Relaxed structures: TaW5Mo6

One point defect at a time was put into TaW5Mo6: Mo vacancy (next to 2 Ta and 6 W); W-on-Mo antisite (next to 2 Ta and 6 W). The perfect cell has 24 atoms. Its lattice was held, and the atoms relaxed.

A neutral Mo vacancy (next to 2 Ta and 6 W) in TaW5Mo6 (Immm), 24-atom cell, relaxed in r2SCAN:
23
Lattice="4.4769 6.3362 0 -4.4769 6.3362 0 -2.2385 -3.1681 6.7296" pbc="T T T"
W -0.015 3.162 0
Mo 2.237 4.752 0
Ta -4.404 6.289 0
Ta -0.068 6.294 0
Mo -2.24 7.952 0
Mo 2.24 7.965 0
W 0.012 9.495 0
W -2.24 3.199 2.206
W 2.234 3.177 2.248
W 2.238 6.338 2.24
Mo 0.001 7.923 2.249
Mo 0.001 1.589 2.255
Mo -4.462 4.735 2.258
Mo -0.015 4.745 2.264
W -2.233 6.332 2.252
W -0.005 0.008 4.482
Mo -2.253 1.577 4.465
W -4.471 3.164 4.478
W -0.001 3.17 4.49
Mo -2.238 4.755 4.481
Mo 2.239 4.758 4.475
W -0.001 6.367 4.524
Mo -2.224 7.903 4.471

A neutral Mo vacancy (next to 2 Ta and 6 W) in TaW5Mo6 (Immm), 24-atom cell, relaxed in PBEsol:
23
Lattice="4.4539 6.2977 0 -4.4539 6.2977 0 -2.227 -3.1489 6.688" pbc="T T T"
W -0.016 3.146 0
Mo 2.225 4.723 0
Ta -4.383 6.251 0
Ta -0.065 6.257 0
Mo -2.228 7.905 0
Mo 2.228 7.907 0
W 0.013 9.439 0
Mo 0 1.58 2.236
W -2.228 3.178 2.19
W 2.222 3.158 2.234
Mo -4.441 4.707 2.245
W -2.222 6.293 2.236
W 2.227 6.298 2.228
Mo 0.001 7.875 2.235
Mo -0.012 4.719 2.251
Mo -2.239 1.57 4.437
Mo -2.215 7.856 4.443
W -0.005 0.009 4.454
W -4.449 3.144 4.452
W 0 3.15 4.46
Mo -2.226 4.726 4.453
Mo 2.227 4.729 4.452
W -0.001 6.327 4.498

A neutral W-on-Mo antisite (next to 2 Ta and 6 W) in TaW5Mo6 (Immm), 24-atom cell, relaxed in r2SCAN:
24
Lattice="4.4769 6.3362 0 -4.4769 6.3362 0 -2.2385 -3.1681 6.7296" pbc="T T T"
W 0.003 3.168 0
W -2.239 4.735 0
Mo 2.239 4.737 0
Ta 0.007 6.34 0
Ta 4.47 6.34 0
Mo -2.239 7.931 0
Mo 2.239 7.936 0
W -0.003 9.504 0
W -2.239 3.166 2.244
W 2.239 3.168 2.243
W -2.239 6.336 2.25
Mo 0 1.591 2.261
Mo -4.477 4.746 2.256
Mo 0 4.745 2.256
W 2.239 6.336 2.252
Mo 0 7.928 2.259
W 0 0 4.487
Mo -2.239 1.577 4.474
W -4.477 3.168 4.48
W 0 3.168 4.478
Mo -2.238 4.76 4.47
Mo 2.238 4.759 4.469
W 0 6.334 4.485
Mo -2.238 7.914 4.473

A neutral W-on-Mo antisite (next to 2 Ta and 6 W) in TaW5Mo6 (Immm), 24-atom cell, relaxed in PBEsol:
24
Lattice="4.4539 6.2977 0 -4.4539 6.2977 0 -2.227 -3.1489 6.688" pbc="T T T"
W 0.004 3.148 0
W -2.227 4.708 0
Mo 2.227 4.71 0
Ta 0.007 6.302 0
Ta 4.447 6.302 0
Mo -2.227 7.881 0
Mo 2.227 7.886 0
W -0.004 9.446 0
Mo 0 1.581 2.246
W -2.227 3.147 2.23
W 2.227 3.149 2.228
Mo -4.454 4.718 2.242
Mo 0 4.717 2.241
W -2.227 6.298 2.238
W 2.227 6.297 2.24
Mo 0 7.879 2.244
Mo -2.227 1.568 4.447
W -4.454 3.15 4.45
W 0 3.148 4.448
Mo -2.227 4.73 4.444
Mo 2.227 4.73 4.442
Mo -2.227 7.867 4.446
W 0 0 4.46
W 0 6.295 4.458
